Relaxed structures: ZnO

Films of ZnO with (100) faces were cut to different thicknesses. Each has the bulk's composition, and bare surfaces. The in-plane lattice was held at the bulk's, and all atoms relaxed.

The (100) surface of ZnO (P42/mnm), 5.6 Å film, relaxed in PBE (VASP):
8
Lattice="5.6226 0 0 0 3.2871 0 0 0 16.5812" pbc="T T F"
O 0.978 1.644 6.72
Zn 4.737 1.644 6.937
Zn 1.853 0 7.123
O 3.8 0 7.191
O 1.823 0 9.39
Zn 3.769 0 9.458
Zn 0.885 1.644 9.644
O 4.645 1.644 9.861

The (100) surface of ZnO (P42/mnm), 8.4 Å film, relaxed in PBE (VASP):
12
Lattice="5.6226 0 0 0 3.2871 0 0 0 19.3925" pbc="T T F"
O 0.991 1.644 6.606
Zn 4.765 1.644 6.899
Zn 1.799 0 7.183
O 3.813 0 7.275
O 1.758 0 9.339
Zn 3.741 0 9.398
Zn 0.93 1.644 9.994
O 4.57 1.644 10.053
O 1.002 1.644 12.117
Zn 4.611 1.644 12.21
Zn 1.954 0 12.493
O 3.802 0 12.786

The (100) surface of ZnO (P42/mnm), 11.2 Å film, relaxed in PBE (VASP):
16
Lattice="5.6226 0 0 0 3.2871 0 0 0 22.2038" pbc="T T F"
O 1.025 1.644 6.591
Zn 4.802 1.644 6.898
Zn 1.822 0 7.19
O 3.849 0 7.286
O 1.782 0 9.328
Zn 3.766 0 9.392
Zn 1.005 1.644 10.055
O 4.597 1.644 10.079
O 1.026 1.644 12.124
Zn 4.618 1.644 12.148
Zn 1.857 0 12.812
O 3.841 0 12.876
O 1.774 0 14.917
Zn 3.801 0 15.014
Zn 0.821 1.644 15.306
O 4.597 1.644 15.612
